Relaxed structures from a DFT study of interstitial Fe in ZrO2 (P42/nmc)

They can include metastable forms and reference structures, such as a clean host or a free molecule. Learned potentials proposed many of the starting structures, and made any amorphous part.

A periodic cell (FeO40Zr20, charge +2), relaxed in r2SCAN:
61
Lattice="3.6008 7.2017 -5.2272 3.6008 7.2017 5.2272 7.2017 -3.6008 -5.2272" pbc="T T T"
O 9.92 2.747 -8.122
O 8.115 4.494 -7.657
Zr 6.315 4.469 -6.576
Zr 9.959 4.509 -6.571
O 6.311 6.211 -5.569
O 6.257 2.69 -5.516
O 9.942 2.714 -5.512
O 9.841 6.35 -5.505
O 13.624 9.937 -5.514
O 8.044 0.966 -5.1
O 4.485 4.433 -5.064
O 8.15 4.443 -5.096
O 11.71 8.161 -5.06
O 4.838 8.096 -4.719
O 7.756 8.108 -4.723
Zr 8.077 -0.761 -4.022
Zr 8.109 2.704 -3.99
Zr 4.469 6.157 -4.002
Zr 8.138 6.169 -4.013
Zr 8.144 10.044 -4
Zr 4.524 2.693 -3.885
Zr 11.706 6.399 -3.894
Zr 11.71 9.899 -3.916
Fe 6.301 8.099 -3.361
O 6.3 6.177 -3.005
O 6.308 10.019 -3.005
O 6.349 -0.957 -2.881
O 2.692 2.632 -2.899
O 6.339 2.706 -2.89
O 9.875 2.695 -2.887
O 9.864 6.362 -2.882
O 9.892 9.847 -2.898
O 8.128 0.897 -2.466
O 8.087 4.506 -2.459
O 4.485 4.468 -2.442
O 11.7 8.109 -2.432
O 8.126 11.73 -2.443
O 4.55 0.916 -2.234
O 4.701 8.084 -2.227
O 7.906 8.108 -2.234
Zr 6.4 0.897 -1.39
Zr 9.814 4.502 -1.386
Zr 2.704 0.902 -1.305
Zr 2.696 4.538 -1.348
Zr 6.271 4.466 -1.345
Zr 9.857 8.095 -1.345
Zr 6.343 11.736 -1.347
Zr 6.306 8.1 -0.901
O 6.177 2.663 -0.292
O 2.672 2.793 -0.343
O 9.966 6.252 -0.276
O 6.332 6.22 -0.202
O 6.269 9.98 -0.204
O 8.096 4.438 0.173
O 4.51 4.565 0.163
O 4.467 8.14 0.37
O 8.137 8.061 0.368
Zr 8.108 6.199 1.33
Zr 4.489 6.304 1.343
O 6.319 6.367 2.331
O 4.458 8.09 2.992

A periodic cell (FeO40Zr20, charge +2, atomic moments summing to 2 μB), relaxed in r2SCAN:
61
Lattice="3.6008 7.2017 -5.2272 3.6008 7.2017 5.2272 7.2017 -3.6008 -5.2272" pbc="T T T"
O 9.905 2.751 -8.083
O 8.113 4.517 -7.598
Zr 9.947 4.505 -6.552
Zr 6.31 4.489 -6.536
O 6.28 2.701 -5.465
O 9.945 2.708 -5.488
O 6.254 6.247 -5.531
O 9.83 6.348 -5.469
O 13.552 9.893 -5.483
O 8.083 0.957 -5.048
O 4.473 4.435 -5.024
O 8.153 4.464 -5.028
O 11.7 8.13 -5.03
O 7.773 8.096 -4.729
Zr 8.02 -0.793 -3.997
Zr 8.121 2.705 -3.95
Zr 4.427 6.173 -3.978
Zr 4.539 2.687 -3.87
Zr 8.211 6.18 -3.921
Zr 11.741 6.355 -3.901
Zr 11.724 9.884 -3.902
Zr 8.19 10.027 -3.931
Fe 6.227 8.093 -3.545
O 6.31 6.267 -2.965
O 6.313 9.916 -2.969
O 2.712 2.661 -2.877
O 9.887 2.692 -2.856
O 9.931 9.884 -2.854
O 6.316 -0.932 -2.844
O 6.353 2.708 -2.845
O 9.934 6.314 -2.844
O 8.137 0.87 -2.436
O 4.507 4.493 -2.401
O 8.109 4.534 -2.383
O 11.723 8.104 -2.408
O 8.112 11.692 -2.406
O 4.664 8.099 -2.341
O 4.545 0.917 -2.225
O 8.066 8.093 -2.216
Zr 6.403 0.884 -1.368
Zr 2.691 0.891 -1.325
Zr 2.707 4.506 -1.312
Zr 6.29 4.451 -1.298
Zr 9.892 4.508 -1.318
Zr 9.912 8.117 -1.316
Zr 6.328 11.717 -1.315
Zr 6.35 8.091 -1.016
O 2.647 2.742 -0.311
O 6.192 2.647 -0.246
O 6.322 6.236 -0.209
O 9.919 6.296 -0.24
O 6.276 9.947 -0.215
O 8.093 4.445 0.229
O 4.511 4.537 0.208
O 0.965 0.892 0.334
O 4.478 8.131 0.286
O 8.087 8.075 0.387
Zr 8.087 6.215 1.347
Zr 4.48 6.325 1.327
O 6.299 6.334 2.351
O 4.475 8.085 2.891

A periodic cell (FeO40Zr20, charge +2, atomic moments summing to 3.9 μB), relaxed in r2SCAN:
61
Lattice="3.6008 7.2017 -5.2272 3.6008 7.2017 5.2272 7.2017 -3.6008 -5.2272" pbc="T T T"
O 9.89 2.708 -8.084
O 8.111 4.502 -7.613
Zr 9.939 4.488 -6.551
Zr 6.324 4.493 -6.532
O 6.268 2.692 -5.477
O 9.923 2.709 -5.475
O 6.269 6.259 -5.517
O 9.855 6.315 -5.462
O 13.579 9.894 -5.479
O 8.077 0.952 -5.036
O 4.468 4.419 -5.039
O 8.107 4.458 -5.027
O 11.692 8.135 -5.016
O 7.947 8.101 -4.822
Zr 7.977 -0.76 -3.956
Zr 4.399 6.119 -3.973
Zr 8.216 10.065 -3.964
Zr 4.542 2.657 -3.881
Zr 8.112 2.702 -3.945
Zr 8.241 6.171 -3.939
Zr 11.746 6.366 -3.898
Zr 11.712 9.894 -3.911
Fe 6.293 8.1 -3.614
O 2.712 2.679 -2.87
O 6.342 2.72 -2.851
O 6.3 6.258 -2.942
O 6.31 9.943 -2.948
O 9.927 9.88 -2.859
O 6.279 -0.902 -2.838
O 9.877 2.673 -2.849
O 9.937 6.303 -2.838
O 8.097 0.864 -2.407
O 4.498 4.504 -2.413
O 8.122 4.535 -2.399
O 11.704 8.093 -2.391
O 8.118 11.691 -2.415
O 4.532 0.939 -2.287
O 4.572 8.112 -2.252
O 8.039 8.082 -2.265
Zr 2.704 0.899 -1.316
Zr 6.341 0.892 -1.321
Zr 2.693 4.505 -1.311
Zr 6.294 4.5 -1.338
Zr 9.88 4.499 -1.31
Zr 9.88 8.111 -1.326
Zr 6.322 11.688 -1.336
Zr 6.306 8.091 -1.049
O 2.688 2.738 -0.293
O 6.226 2.698 -0.253
O 6.331 6.246 -0.207
O 9.954 6.283 -0.235
O 6.261 9.935 -0.216
O 8.115 4.457 0.215
O 4.512 4.564 0.188
O 4.496 8.12 0.345
O 8.107 8.066 0.336
O 1.038 0.895 0.419
Zr 8.076 6.223 1.334
Zr 4.479 6.323 1.346
O 6.305 6.32 2.362
O 4.482 8.067 2.944

A periodic cell (FeO40Zr20, charge +4, atomic moments summing to 1.9 μB), relaxed in r2SCAN:
61
Lattice="3.6008 7.2017 -5.2272 3.6008 7.2017 5.2272 7.2017 -3.6008 -5.2272" pbc="T T T"
O 9.894 2.746 -8.08
O 8.101 4.493 -7.679
Zr 6.292 4.475 -6.579
Zr 9.943 4.474 -6.561
O 6.387 6.197 -5.582
O 6.23 2.71 -5.466
O 9.982 2.682 -5.47
O 9.838 6.353 -5.482
O 13.675 9.992 -5.469
O 8.196 4.391 -5.153
O 8.016 0.992 -5.148
O 4.474 4.448 -5.062
O 11.732 8.188 -5.091
O 4.944 8.083 -4.623
O 7.669 8.111 -4.617
Zr 8.01 -0.707 -4.073
Zr 8.204 6.095 -4.082
Zr 8.105 2.695 -3.986
Zr 4.397 6.126 -3.965
Zr 8.187 10.082 -3.979
Zr 4.561 2.697 -3.862
Zr 11.726 6.418 -3.858
Zr 11.686 9.894 -3.892
Fe 6.305 8.085 -3.333
O 6.334 6.317 -3.062
O 6.269 9.853 -3.03
O 6.365 -0.982 -2.858
O 2.727 2.669 -2.872
O 9.843 6.375 -2.858
O 6.367 2.66 -2.825
O 9.847 2.743 -2.828
O 9.889 9.843 -2.85
O 8.189 0.84 -2.528
O 4.541 4.524 -2.452
O 8.026 4.556 -2.529
O 8.06 11.677 -2.456
O 11.697 8.105 -2.444
O 4.559 0.884 -2.188
O 4.744 7.983 -2.165
O 7.858 8.168 -2.159
Zr 6.443 0.86 -1.427
Zr 2.706 4.517 -1.353
Zr 9.769 4.535 -1.43
Zr 2.707 0.895 -1.304
Zr 6.278 4.409 -1.27
Zr 9.854 8.116 -1.329
Zr 6.334 11.792 -1.262
Zr 6.301 8.105 -0.766
O 2.656 2.803 -0.327
O 6.141 2.605 -0.237
O 6.365 6.201 -0.185
O 9.967 6.24 -0.249
O 6.261 10.004 -0.164
O 8.077 4.4 0.133
O 4.548 4.559 0.163
O 4.464 8.146 0.415
O 8.142 8.055 0.418
Zr 8.081 6.169 1.353
Zr 4.445 6.302 1.359
O 6.278 6.346 2.337
O 4.453 8.141 3.039

A periodic cell (FeO40Zr20, charge +4, atomic moments summing to 3.8 μB), relaxed in r2SCAN:
61
Lattice="3.6008 7.2017 -5.2272 3.6008 7.2017 5.2272 7.2017 -3.6008 -5.2272" pbc="T T T"
O 9.902 2.75 -8.088
O 8.095 4.485 -7.679
Zr 6.283 4.475 -6.582
Zr 9.948 4.463 -6.57
O 6.37 6.198 -5.568
O 6.223 2.708 -5.465
O 9.985 2.684 -5.465
O 9.867 6.324 -5.486
O 13.642 9.974 -5.475
O 8.027 0.995 -5.151
O 8.182 4.39 -5.156
O 4.477 4.452 -5.077
O 11.712 8.181 -5.086
O 4.874 8.09 -4.679
O 7.751 8.104 -4.683
Zr 7.994 -0.713 -4.091
Zr 8.218 6.101 -4.102
Zr 8.105 2.695 -3.987
Zr 4.393 6.135 -3.994
Zr 8.198 10.07 -4.009
Zr 4.567 2.719 -3.858
Zr 11.69 9.897 -3.903
Zr 11.722 6.428 -3.848
Fe 6.31 8.087 -3.317
O 6.339 6.326 -3.061
O 6.266 9.846 -3.036
O 6.364 -0.999 -2.863
O 2.734 2.673 -2.862
O 9.842 6.392 -2.862
O 9.885 9.837 -2.86
O 6.369 2.662 -2.826
O 9.843 2.737 -2.825
O 8.177 0.83 -2.524
O 4.555 4.53 -2.464
O 8.037 4.564 -2.527
O 8.047 11.668 -2.468
O 11.705 8.112 -2.444
O 4.563 0.864 -2.202
O 4.737 7.982 -2.125
O 7.857 8.173 -2.125
Zr 6.431 0.854 -1.411
Zr 2.718 4.519 -1.355
Zr 9.779 4.542 -1.415
Zr 2.708 0.896 -1.307
Zr 6.296 4.417 -1.278
Zr 9.852 8.127 -1.339
Zr 6.316 11.788 -1.27
Zr 6.297 8.104 -0.672
O 2.668 2.801 -0.32
O 9.943 6.268 -0.252
O 6.173 2.628 -0.247
O 6.365 6.184 -0.163
O 6.253 10.02 -0.149
O 8.097 4.412 0.138
O 4.54 4.554 0.147
O 4.489 8.136 0.444
O 8.115 8.065 0.439
Zr 8.084 6.166 1.365
Zr 4.439 6.278 1.366
O 6.271 6.335 2.353
O 4.449 8.15 3.032

A periodic cell (FeO40Zr20, atomic moments summing to 2 μB), relaxed in r2SCAN:
61
Lattice="3.6008 7.2017 -5.2272 3.6008 7.2017 5.2272 7.2017 -3.6008 -5.2272" pbc="T T T"
O 9.895 2.723 -8.111
O 8.107 4.507 -7.614
Zr 9.939 4.503 -6.575
Zr 6.322 4.476 -6.541
O 6.288 6.266 -5.556
O 6.268 2.681 -5.509
O 9.919 2.722 -5.506
O 9.881 6.296 -5.492
O 13.531 9.894 -5.506
O 8.104 0.946 -5.028
O 4.497 4.457 -5.044
O 8.084 4.459 -5.021
O 11.665 8.121 -4.989
O 8.025 8.097 -4.909
Zr 8.075 -0.815 -3.963
Zr 4.475 6.218 -3.977
Zr 8.142 6.223 -3.958
Zr 8.138 9.982 -3.975
Zr 4.51 2.704 -3.912
Zr 8.116 2.701 -3.937
Zr 11.707 6.34 -3.908
Zr 11.708 9.901 -3.934
Fe 6.302 8.099 -3.518
O 6.309 -0.927 -2.866
O 2.691 2.64 -2.901
O 9.907 2.65 -2.897
O 6.314 2.745 -2.9
O 6.304 6.121 -2.928
O 9.905 6.329 -2.866
O 9.918 9.87 -2.887
O 6.308 10.076 -2.924
O 8.071 0.929 -2.376
O 4.464 4.461 -2.406
O 8.15 4.469 -2.374
O 11.711 8.092 -2.389
O 8.155 11.739 -2.409
O 4.539 0.923 -2.318
O 4.567 8.089 -2.307
O 8.043 8.103 -2.304
Zr 6.293 4.492 -1.369
Zr 9.88 8.103 -1.353
Zr 6.333 11.71 -1.37
Zr 2.709 0.901 -1.339
Zr 6.325 0.895 -1.304
Zr 2.697 4.528 -1.316
Zr 9.902 4.507 -1.299
Zr 6.304 8.102 -1.072
O 2.691 2.736 -0.327
O 6.264 2.708 -0.283
O 9.918 6.309 -0.263
O 6.313 6.242 -0.233
O 6.27 9.96 -0.233
O 4.486 4.541 0.188
O 8.126 4.483 0.236
O 0.956 0.904 0.323
O 4.497 8.113 0.31
O 8.094 8.088 0.314
Zr 4.512 6.296 1.313
Zr 8.112 6.26 1.319
O 6.324 6.362 2.325
O 4.476 8.082 2.909

A periodic cell (FeO40Zr20, charge +1, atomic moments summing to 3 μB), relaxed in r2SCAN:
61
Lattice="3.6008 7.2017 -5.2272 3.6008 7.2017 5.2272 7.2017 -3.6008 -5.2272" pbc="T T T"
O 9.877 2.723 -8.081
O 8.09 4.517 -7.591
Zr 9.92 4.489 -6.569
Zr 6.315 4.512 -6.51
O 6.288 2.691 -5.488
O 9.923 2.708 -5.488
O 6.303 6.334 -5.497
O 9.9 6.28 -5.467
O 13.521 9.875 -5.484
O 8.116 0.928 -4.999
O 4.509 4.469 -5.017
O 8.093 4.47 -4.999
O 11.671 8.114 -4.981
O 8.131 8.099 -4.929
Zr 8.007 -0.814 -3.918
Zr 4.527 2.685 -3.926
Zr 8.102 2.698 -3.924
Zr 4.417 6.2 -3.935
Zr 8.201 6.212 -3.919
Zr 11.717 6.328 -3.925
Fe 6.304 8.102 -3.905
Zr 11.705 9.901 -3.926
Zr 8.19 10.002 -3.935
O 2.704 2.666 -2.888
O 6.314 2.748 -2.872
O 9.892 2.65 -2.873
O 6.303 6.256 -2.922
O 6.303 9.946 -2.921
O 9.931 9.878 -2.854
O 6.272 -0.921 -2.839
O 9.935 6.32 -2.84
O 4.536 0.925 -2.371
O 8.069 0.887 -2.366
O 4.475 4.503 -2.387
O 8.139 4.513 -2.367
O 4.546 8.105 -2.357
O 8.063 8.099 -2.355
O 11.719 8.086 -2.364
O 8.132 11.7 -2.387
Zr 2.703 0.9 -1.427
Zr 6.297 4.508 -1.354
Zr 6.31 11.696 -1.353
Zr 6.294 0.895 -1.271
Zr 2.691 4.488 -1.283
Zr 9.913 4.507 -1.272
Zr 9.889 8.113 -1.342
Zr 6.305 8.102 -1.19
O 2.708 2.666 -0.269
O 6.29 2.728 -0.256
O 6.324 6.274 -0.252
O 6.286 9.929 -0.251
O 9.911 6.321 -0.239
O 4.498 4.532 0.211
O 8.136 4.488 0.246
O 0.878 0.9 0.297
O 4.519 8.108 0.26
O 8.087 8.095 0.262
Zr 4.478 6.315 1.3
Zr 8.091 6.272 1.303
O 6.3 6.333 2.339
O 4.47 8.077 2.856

A periodic cell (FeO40Zr20, charge +3, atomic moments summing to 1 μB), relaxed in r2SCAN:
61
Lattice="3.6008 7.2017 -5.2272 3.6008 7.2017 5.2272 7.2017 -3.6008 -5.2272" pbc="T T T"
O 9.915 2.752 -8.112
O 8.111 4.493 -7.667
Zr 6.306 4.475 -6.578
Zr 9.954 4.499 -6.576
O 6.319 6.204 -5.568
O 6.252 2.695 -5.504
O 9.951 2.706 -5.502
O 9.833 6.359 -5.5
O 13.651 9.961 -5.504
O 8.033 0.97 -5.124
O 4.479 4.43 -5.066
O 8.168 4.433 -5.121
O 11.72 8.177 -5.079
O 4.894 8.094 -4.692
O 7.706 8.108 -4.692
Zr 8.035 -0.741 -4.035
Zr 8.106 2.7 -4.003
Zr 4.443 6.135 -3.993
Zr 8.177 6.143 -4.03
Zr 8.168 10.065 -3.99
Zr 4.541 2.683 -3.88
Zr 11.722 6.415 -3.897
Zr 11.708 9.9 -3.907
Fe 6.303 8.101 -3.392
O 6.311 6.272 -3.009
O 6.298 9.927 -3.01
O 6.341 -0.956 -2.878
O 2.706 2.647 -2.895
O 6.354 2.685 -2.87
O 9.857 2.714 -2.868
O 9.87 6.358 -2.878
O 9.897 9.847 -2.886
O 8.16 0.866 -2.497
O 4.513 4.494 -2.453
O 8.052 4.536 -2.494
O 8.096 11.707 -2.454
O 11.701 8.109 -2.442
O 4.554 0.91 -2.224
O 4.712 8.079 -2.23
O 7.897 8.123 -2.232
Zr 6.425 0.885 -1.419
Zr 2.703 4.528 -1.352
Zr 9.787 4.515 -1.415
Zr 2.703 0.901 -1.315
Zr 6.27 4.442 -1.314
Zr 9.858 8.104 -1.349
Zr 6.339 11.76 -1.313
Zr 6.305 8.101 -0.873
O 6.155 2.64 -0.278
O 2.675 2.799 -0.342
O 9.976 6.242 -0.272
O 6.337 6.213 -0.193
O 6.266 9.987 -0.195
O 8.087 4.424 0.15
O 4.521 4.568 0.161
O 4.469 8.146 0.374
O 8.135 8.054 0.374
Zr 8.09 6.185 1.332
Zr 4.47 6.315 1.347
O 6.303 6.352 2.335
O 4.454 8.095 3.003

A periodic cell (FeO40Zr20, charge +3, atomic moments summing to 2.9 μB), relaxed in r2SCAN:
61
Lattice="3.6008 7.2017 -5.2272 3.6008 7.2017 5.2272 7.2017 -3.6008 -5.2272" pbc="T T T"
O 9.892 2.727 -8.108
O 8.087 4.484 -7.689
Zr 6.29 4.484 -6.587
Zr 9.907 4.472 -6.576
O 6.359 6.218 -5.575
O 6.258 2.697 -5.504
O 9.938 2.688 -5.479
O 9.876 6.321 -5.491
O 13.648 9.969 -5.487
O 8.032 0.945 -5.098
O 4.481 4.44 -5.079
O 8.149 4.417 -5.125
O 11.714 8.181 -5.062
O 7.919 8.102 -4.793
O 4.923 8.1 -4.654
Zr 8.224 6.135 -4.076
Zr 7.979 -0.751 -3.993
Zr 8.093 2.689 -4.003
Zr 4.407 6.13 -3.993
Zr 8.2 10.081 -4.049
Zr 4.543 2.674 -3.889
Zr 11.729 6.424 -3.891
Zr 11.685 9.915 -3.914
Fe 6.366 8.098 -3.384
O 6.301 6.317 -3.035
O 6.299 9.88 -3.034
O 6.291 -0.938 -2.867
O 2.711 2.662 -2.894
O 6.349 2.68 -2.867
O 9.881 6.346 -2.866
O 9.885 9.84 -2.888
O 9.835 2.711 -2.849
O 8.134 0.826 -2.462
O 4.521 4.52 -2.467
O 8.048 4.563 -2.515
O 8.071 11.686 -2.464
O 11.698 8.106 -2.424
O 4.542 0.913 -2.285
O 7.905 8.108 -2.223
O 4.586 8.092 -2.146
Zr 6.369 0.884 -1.382
Zr 2.708 4.519 -1.351
Zr 9.782 4.522 -1.418
Zr 2.722 0.904 -1.311
Zr 6.29 4.47 -1.334
Zr 9.859 8.103 -1.339
Zr 6.32 11.774 -1.308
Zr 6.251 8.114 -0.883
O 6.205 2.686 -0.284
O 2.746 2.786 -0.342
O 9.978 6.236 -0.254
O 6.353 6.234 -0.217
O 6.261 9.993 -0.206
O 8.092 4.44 0.135
O 4.548 4.59 0.143
O 8.137 8.065 0.345
O 4.501 8.137 0.44
Zr 8.062 6.208 1.315
Zr 4.452 6.312 1.364
O 6.286 6.33 2.331
O 4.46 8.075 3.054

A periodic cell (FeO40Zr20, charge +3, atomic moments summing to 4.8 μB), relaxed in r2SCAN:
61
Lattice="3.6008 7.2017 -5.2272 3.6008 7.2017 5.2272 7.2017 -3.6008 -5.2272" pbc="T T T"
O 9.878 2.707 -8.066
O 8.105 4.513 -7.632
Zr 9.937 4.491 -6.556
Zr 6.316 4.513 -6.537
O 6.278 6.304 -5.557
O 6.28 2.698 -5.468
O 9.924 2.704 -5.47
O 9.867 6.326 -5.451
O 13.599 9.915 -5.465
O 8.091 0.941 -5.044
O 4.482 4.429 -5.044
O 8.111 4.461 -5.045
O 11.706 8.158 -5.034
O 7.945 8.096 -4.816
Zr 8.108 2.703 -3.972
Zr 4.369 6.105 -3.952
Zr 8.233 10.097 -3.954
Zr 7.933 -0.746 -3.936
Zr 4.565 2.655 -3.899
Zr 8.275 6.149 -3.935
Zr 11.745 6.376 -3.93
Zr 11.7 9.9 -3.892
Fe 6.296 8.097 -3.842
O 6.295 6.373 -3.002
O 6.313 9.819 -2.998
O 2.718 2.68 -2.91
O 6.257 -0.893 -2.83
O 6.36 2.702 -2.837
O 9.854 2.702 -2.837
O 9.951 6.293 -2.831
O 9.925 9.89 -2.838
O 8.122 0.826 -2.418
O 4.518 4.517 -2.424
O 8.093 4.572 -2.416
O 11.704 8.089 -2.401
O 8.091 11.687 -2.426
O 4.548 0.944 -2.317
O 4.562 8.123 -2.277
O 8.047 8.065 -2.268
Zr 2.703 0.9 -1.466
Zr 6.358 0.89 -1.334
Zr 2.693 4.488 -1.312
Zr 6.292 4.469 -1.314
Zr 9.859 4.51 -1.335
Zr 9.876 8.111 -1.33
Zr 6.321 11.735 -1.311
Zr 6.306 8.102 -1.071
O 2.729 2.698 -0.324
O 6.341 6.253 -0.26
O 6.264 9.948 -0.259
O 6.211 2.687 -0.237
O 9.942 6.277 -0.221
O 8.104 4.442 0.191
O 4.519 4.571 0.183
O 4.508 8.126 0.312
O 8.094 8.076 0.318
O 1.054 0.906 0.403
Zr 8.064 6.22 1.294
Zr 4.446 6.342 1.322
O 6.29 6.328 2.314
O 4.464 8.071 2.904

A periodic cell (FeO40Zr20, charge +6, atomic moments summing to 1.9 μB), relaxed in r2SCAN:
61
Lattice="3.6008 7.2017 -5.2272 3.6008 7.2017 5.2272 7.2017 -3.6008 -5.2272" pbc="T T T"
O 10.065 2.826 -7.957
O 8.125 4.447 -7.638
Zr 6.298 4.354 -6.553
Zr 9.928 4.576 -6.481
O 6.291 2.637 -5.365
O 6.317 6.068 -5.401
O 9.836 6.398 -5.359
O 13.663 9.958 -5.365
O 9.949 2.75 -5.337
O 8.114 0.895 -5.152
O 4.475 4.367 -5.078
O 8.199 4.411 -5.092
O 11.731 8.2 -5.084
O 4.929 8.104 -4.732
O 7.675 8.114 -4.724
Zr 8.121 2.633 -3.955
Zr 4.531 6.062 -4.01
Zr 8.133 6.103 -3.994
Zr 7.828 -0.801 -3.947
Zr 4.628 2.607 -3.884
Zr 11.61 6.454 -3.946
Zr 8.359 10.024 -3.9
Zr 11.836 9.922 -3.839
Fe 6.3 8.306 -3.455
O 6.308 6.561 -2.872
O 2.691 2.597 -2.847
O 6.376 2.614 -2.773
O 9.803 6.438 -2.765
O 6.216 -0.958 -2.736
O 9.8 2.661 -2.724
O 10.025 9.819 -2.744
O 8.15 0.751 -2.465
O 4.589 4.508 -2.496
O 7.996 4.572 -2.484
O 11.809 8.115 -2.477
O 8.067 11.613 -2.427
O 4.513 0.848 -2.28
O 4.8 8.558 -2.248
O 7.77 8.586 -2.242
Zr 6.399 0.894 -1.396
O 2.692 2.676 -1.362
Zr 9.757 4.503 -1.39
Zr 2.678 0.58 -1.345
Zr 2.795 4.761 -1.332
Zr 9.998 8.079 -1.3
Zr 6.26 4.4 -1.213
Zr 6.316 11.772 -1.212
Zr 6.283 8.075 -0.817
O 6.194 2.62 -0.18
O 9.938 6.21 -0.182
O 6.258 6.19 -0.098
O 6.241 9.948 -0.037
O 4.436 4.485 0.136
O 8.075 4.408 0.163
O 8.129 8.006 0.319
O 4.434 8.131 0.362
Zr 8.035 6.168 1.36
Zr 4.396 6.281 1.401
O 2.69 2.852 1.467
O 6.263 6.212 2.444
O 4.415 7.986 2.983

A periodic cell (FeO40Zr20, charge +6, atomic moments summing to 3.8 μB), relaxed in r2SCAN:
61
Lattice="3.6008 7.2017 -5.2272 3.6008 7.2017 5.2272 7.2017 -3.6008 -5.2272" pbc="T T T"
O 10.059 2.812 -7.969
O 8.121 4.437 -7.652
Zr 6.3 4.353 -6.552
Zr 9.947 4.569 -6.512
O 6.291 2.629 -5.365
O 6.319 6.08 -5.396
O 9.871 6.36 -5.359
O 13.655 9.951 -5.361
O 9.961 2.763 -5.336
O 8.124 0.897 -5.129
O 4.484 4.364 -5.09
O 8.171 4.402 -5.101
O 11.718 8.196 -5.064
O 7.832 8.105 -4.852
O 4.943 8.104 -4.708
Zr 4.524 6.048 -4.013
Zr 8.157 6.101 -4.032
Zr 7.825 -0.792 -3.905
Zr 4.625 2.592 -3.899
Zr 8.111 2.649 -3.944
Zr 11.606 6.463 -3.928
Zr 11.82 9.932 -3.851
Zr 8.371 10.033 -3.934
Fe 6.34 8.288 -3.485
O 6.303 6.557 -2.858
O 2.689 2.606 -2.844
O 6.368 2.612 -2.772
O 9.794 6.452 -2.756
O 6.183 -0.936 -2.735
O 9.79 2.654 -2.717
O 10.004 9.805 -2.743
O 4.589 4.507 -2.503
O 8.006 4.569 -2.501
O 11.807 8.118 -2.46
O 8.128 0.744 -2.427
O 4.503 0.867 -2.353
O 8.061 11.615 -2.433
O 7.698 8.597 -2.283
O 4.696 8.553 -2.158
Zr 2.698 0.582 -1.357
Zr 6.347 0.897 -1.364
O 2.701 2.679 -1.359
Zr 9.759 4.504 -1.38
Zr 2.796 4.768 -1.329
Zr 10.031 8.069 -1.273
Zr 6.278 4.421 -1.243
Zr 6.304 11.772 -1.208
Zr 6.215 8.069 -0.774
O 6.251 2.667 -0.18
O 9.967 6.214 -0.17
O 6.243 6.176 -0.089
O 6.24 9.954 -0.026
O 4.429 4.483 0.127
O 8.1 4.432 0.151
O 8.114 8.002 0.264
O 4.464 8.12 0.438
Zr 8.036 6.179 1.349
O 2.692 2.853 1.442
Zr 4.389 6.254 1.422
O 6.27 6.209 2.449
O 4.418 7.972 3.029

A periodic cell (FeO40Zr20, charge +5, atomic moments summing to 1 μB), relaxed in r2SCAN:
61
Lattice="3.6008 7.2017 -5.2272 3.6008 7.2017 5.2272 7.2017 -3.6008 -5.2272" pbc="T T T"
O 10.048 2.816 -7.965
O 8.134 4.453 -7.615
Zr 6.305 4.359 -6.552
Zr 9.954 4.592 -6.488
O 6.281 2.645 -5.38
O 6.31 6.07 -5.394
O 9.847 6.399 -5.369
O 13.646 9.958 -5.37
O 9.952 2.768 -5.345
O 8.114 0.908 -5.139
O 4.473 4.384 -5.055
O 8.191 4.424 -5.06
O 11.724 8.197 -5.069
O 4.898 8.098 -4.768
O 7.698 8.104 -4.766
Zr 4.542 6.09 -3.989
Zr 8.108 6.125 -3.969
Zr 7.871 -0.814 -3.947
Zr 4.626 2.624 -3.89
Zr 8.127 2.643 -3.947
Zr 11.6 6.449 -3.949
Zr 8.322 9.997 -3.914
Zr 11.818 9.924 -3.847
Fe 6.3 8.284 -3.463
O 2.683 2.592 -2.857
O 6.371 2.628 -2.792
O 9.808 6.433 -2.777
O 6.306 6.471 -2.828
O 10.019 9.832 -2.758
O 6.227 -0.95 -2.745
O 9.818 2.648 -2.74
O 4.558 4.483 -2.482
O 8.027 4.543 -2.455
O 11.791 8.113 -2.472
O 8.147 0.765 -2.441
O 8.075 11.61 -2.411
O 4.515 0.855 -2.282
O 4.767 8.494 -2.246
O 7.824 8.51 -2.242
Zr 6.388 0.906 -1.39
O 2.679 2.679 -1.379
Zr 9.778 4.496 -1.367
Zr 2.68 0.579 -1.334
Zr 2.772 4.768 -1.325
Zr 9.966 8.083 -1.307
Zr 6.256 4.433 -1.232
Zr 6.32 11.78 -1.215
Zr 6.295 8.06 -0.864
O 6.195 2.641 -0.2
O 9.943 6.221 -0.193
O 6.263 6.194 -0.082
O 6.242 9.946 -0.081
O 4.433 4.496 0.14
O 8.081 4.426 0.188
O 8.126 8.012 0.329
O 4.447 8.13 0.368
Zr 8.053 6.182 1.375
Zr 4.411 6.28 1.397
O 2.694 2.898 1.463
O 6.272 6.215 2.45
O 4.418 7.985 2.974
